Relaxed structures: Fe2PtNi

A uniaxial stress strained Fe2PtNi along [010]. Positive strain is tensile. Indices refer to the conventional cell of the ordered crystal (Pmmm). On the tetragonal axes of the simpler crystal in which Ni and Pt aren't told apart, [010] is of the type <001>. The atoms and the rest of the lattice relaxed, so that the only stress is the imposed one.

Fe2PtNi (Pmmm), -1.2% uniaxial strain along [010], spin-polarized, relaxed in PBEsol (VASP):
{"group": "Pmmm", "cell": {"a": 2.619, "b": 3.574, "c": 5.171}, "sites": [["Fe", "2q", 0, 0, 0.2676], ["Ni", "1h", 0.5, 0.5, 0.5], ["Pt", "1f", 0.5, 0.5, 0]]}

Fe2PtNi (Pmmm), +1.2% uniaxial strain along [010], spin-polarized, relaxed in PBEsol (VASP):
{"group": "Pmmm", "cell": {"a": 2.601, "b": 3.66, "c": 5.126}, "sites": [["Fe", "2q", 0, 0, 0.2653], ["Ni", "1h", 0.5, 0.5, 0.5], ["Pt", "1f", 0.5, 0.5, 0]]}

Fe2PtNi (Pmmm), +2.4% uniaxial strain along [010], spin-polarized, relaxed in PBEsol (VASP):
{"group": "Pmmm", "cell": {"a": 2.592, "b": 3.704, "c": 5.105}, "sites": [["Fe", "2q", 0, 0, 0.2642], ["Ni", "1h", 0.5, 0.5, 0.5], ["Pt", "1f", 0.5, 0.5, 0]]}

Fe2PtNi (Pmmm), +2.4% uniaxial strain along [010], other dimensions held, spin-polarized, relaxed in PBEsol (VASP):
{"group": "Pmmm", "cell": {"a": 2.609, "b": 3.704, "c": 5.148}, "sites": [["Fe", "2q", 0, 0, 0.2644], ["Ni", "1h", 0.5, 0.5, 0.5], ["Pt", "1f", 0.5, 0.5, 0]]}
